Orthorhombic Mn4GaAlB4 from first principles

The starting structure is that of Mn2AlB2 (Cmmm), with 1/2 of the Al replaced by Ga in one ordered arrangement.

GPAW relaxed the cell in PBEsol, with GPAW's PBE PAW data sets, plane waves to 450 eV, Gaussian smearing of 0.1 eV. A copy was also relaxed with the machine-learned potential MACE-MPA-0.

Computing times, on virtual CPUs of a shared server
Method | k-points | One run
PBEsol (GPAW) | 11×6×11 | 3.1 min on 8 CPUs
MACE-MPA-0 | n/a | under 1 s on 1 CPU
One run is the wall time to compute the 10-atom cell from scratch, at fixed geometry with those k-points, plus any analysis of its bands, orbitals and charges, which differs between methods.

The density of states is a broadened average over interpolated bands, and can be 20% or more from the value at the Fermi level itself. The formation energy's elemental references include antiferromagnetic fcc Mn. The spins were started parallel, and another order may lie lower.

{"space_group": "Cmmm (No. 65)", "abc_angstrom": [2.881, 11.087, 5.618], "angles": [90, 90, 90], "sites": [["B", "4i", 0, 0.2056, 0], ["B", "4j", 0, 0.2072, 0.5], ["Al", "2a", 0, 0, 0], ["Mn", "8n", 0, 0.3539, 0.2495], ["Ga", "2d", 0, 0, 0.5]]}

Property | Method and value
Formation energy (eV/atom) | PBEsol gives −0.429, MACE-MPA-0 gives −0.419
Spin moment per atom (μB) | PBEsol gives 0.15
Volume per atom (Å³) | PBEsol gives 8.97, MACE-MPA-0 gives 9.15
Bulk modulus (GPa) | MACE-MPA-0 gives 211
Density of states at E_F (states/eV per atom) | PBEsol gives 0.57

It has no band gap in PBEsol, and the states at the Fermi level are mainly Mn d.

At 0 K, MACE-MPA-0 finds no imaginary vibration in a supercell of 20 atoms.